Crystal record: CaAu2 (P6/mmm)

This crystal was built from BaAg2 (Imma) by replacing Ag by Au, then replacing Ba by Ca.

How was it computed?
r2SCAN: meta-GGA DFT (VASP), gave the structure
HSE06: hybrid DFT (VASP), at the r2SCAN geometry
PBEsol: plane-wave DFT (VASP), relaxed for itself

Computing times, on virtual CPUs of a shared Intel Xeon server
Method | k-points | One run
r2SCAN (VASP) | 9×9×9 | 84 s on 1 CPU
PBEsol (VASP) | 9×9×9 | 27 s on 1 CPU
OFR2 (VASP) | 9×9×9 | 56 s on 1 CPU
LAK (VASP) | 9×9×9 | 97 s on 1 CPU
HSE06 (VASP) | 10×10×10 | 14 min on 16 CPUs
HSE12s (VASP) | 10×10×10 | 16 min on 16 CPUs
RPA@r2SCAN (VASP) | n/a | 37 min on 8 CPUs
One run is the wall time to compute the 3-atom cell from scratch, at fixed geometry with those k-points, plus any analysis of its bands, orbitals and charges, which differs between methods. HSE06 (VASP) takes its exact exchange from every second k-point along each axis. HSE12s (VASP) takes its exact exchange from every second k-point along each axis. The RPA's time for a cell covers about twenty starts of its program, on the primitive cell and several k-meshes, which count as one run.

A machine-learned potential finds that this structure, once disturbed, distorts and gains at least 12 meV per atom. HSE06 tends to make a metal's bands too wide and its moments too large, so a GGA is often nearer to measurement. The density of states is a broadened average over interpolated bands, and can be 20% or more from the value at the Fermi level itself.

Where are the atoms?
The crystal is hexagonal (P6/mmm). Its primitive cell in POSCAR format:
CaAu2
1.0
2.3498 0 4.0701
2.3498 0 -4.0701
0 3.5455 0
Au Ca
2 1
Direct
0.6667 0.3333 0
0.3333 0.6667 0
0 0 0.5

What does the calculation predict?
Property | r2SCAN | HSE06 | PBEsol
Formation energy (eV/atom) | −0.755 | n/a | −0.658
Volume per atom (Å³) | 22.61 | n/a | 21.73
Bulk modulus (GPa) | 68 | n/a | 70
Density of states at E_F (states/eV per atom) | 0.29 | 0.27 | 0.30
Shear modulus (GPa) | 16 | n/a | 19
Debye temperature from elasticity (K) | 148 | n/a | 158

It has no band gap in r2SCAN, and the states at the Fermi level are mainly Au p and Au d. It has none in HSE06 or HSE12s either.

What is known of its stability?
At 0 K, PBEsol finds no imaginary vibration at the zone centre, though the machine-learned potential PET-OMat-S finds it unstable, with imaginary vibration in a supercell of 48 atoms (down to 31i cm⁻¹). The RPA's numerical error is about 5 meV per atom in a crystal with a clear gap and 15 in one without, or at times three times that, so it doesn't resolve smaller differences. In RPA@r2SCAN (VASP), at the r2SCAN geometry, this crystal's formation energy from the elements is −0.648 eV/atom.